Relaxed structures: Fe4Pt3Co

In Fe4Pt3Co, a fraction x of the Co atoms was replaced by Pd. Every composition used one cell of 16 atoms with 2 of these sites, and the atoms and the lattice relaxed.

Fe4Pt3Co (P-1), spin-polarized, relaxed in r2SCAN:
{"group": "P-1", "cell": {"a": 3.925, "b": 4.503, "c": 7.014, "alpha": 86.17, "beta": 73.83, "gamma": 64.17}, "sites": [["Co", "1a", 0, 0, 0], ["Fe", "2i", 0.1079, 0.1378, 0.6471], ["Fe", "2i", 0.3583, 0.394, 0.8905], ["Pt", "1h", 0.5, 0.5, 0.5], ["Pt", "2i", 0.2603, 0.226, 0.2532]]}

Fe4Pt3Co (P-1), spin-polarized, relaxed in PBEsol:
{"group": "P-1", "cell": {"a": 3.763, "b": 4.526, "c": 6.915, "alpha": 89.4, "beta": 74.25, "gamma": 65.43}, "sites": [["Co", "1a", 0, 0, 0], ["Fe", "2i", 0.1147, 0.1334, 0.6374], ["Fe", "2i", 0.3653, 0.3873, 0.8826], ["Pt", "1h", 0.5, 0.5, 0.5], ["Pt", "2i", 0.2622, 0.2329, 0.2428]]}

Fe8Pt6CoPd (P-1), spin-polarized, relaxed in PBEsol:
{"group": "P-1", "cell": {"a": 4.544, "b": 7.002, "c": 7.008, "alpha": 105.94, "beta": 91.33, "gamma": 101.64}, "sites": [["Co", "1e", 0.5, 0.5, 0], ["Fe", "2i", 0.0558, 0.6778, 0.1187], ["Fe", "2i", 0.183, 0.0604, 0.3773], ["Fe", "2i", 0.3092, 0.4378, 0.6361], ["Fe", "2i", 0.4309, 0.8019, 0.8759], ["Pd", "1a", 0, 0, 0], ["Pt", "2i", 0.1358, 0.3753, 0.2487], ["Pt", "2i", 0.2523, 0.7493, 0.5015], ["Pt", "2i", 0.3821, 0.1294, 0.7572]]}

Fe4Pt3Pd (P-1), spin-polarized, relaxed in r2SCAN:
{"group": "P-1", "cell": {"a": 3.881, "b": 4.606, "c": 7.137, "alpha": 87.84, "beta": 74.23, "gamma": 65.1}, "sites": [["Fe", "2i", 0.1295, 0.1195, 0.6216], ["Fe", "2i", 0.3801, 0.3685, 0.8715], ["Pd", "1a", 0, 0, 0], ["Pt", "1h", 0.5, 0.5, 0.5], ["Pt", "2i", 0.2483, 0.2582, 0.2451]]}

Fe4Pt3Pd (P-1), spin-polarized, relaxed in PBEsol:
{"group": "P-1", "cell": {"a": 3.794, "b": 4.58, "c": 7.056, "alpha": 88.94, "beta": 74.41, "gamma": 65.55}, "sites": [["Fe", "2i", 0.1265, 0.1231, 0.6238], ["Fe", "2i", 0.3766, 0.373, 0.8738], ["Pd", "1a", 0, 0, 0], ["Pt", "1h", 0.5, 0.5, 0.5], ["Pt", "2i", 0.2502, 0.2522, 0.2473]]}
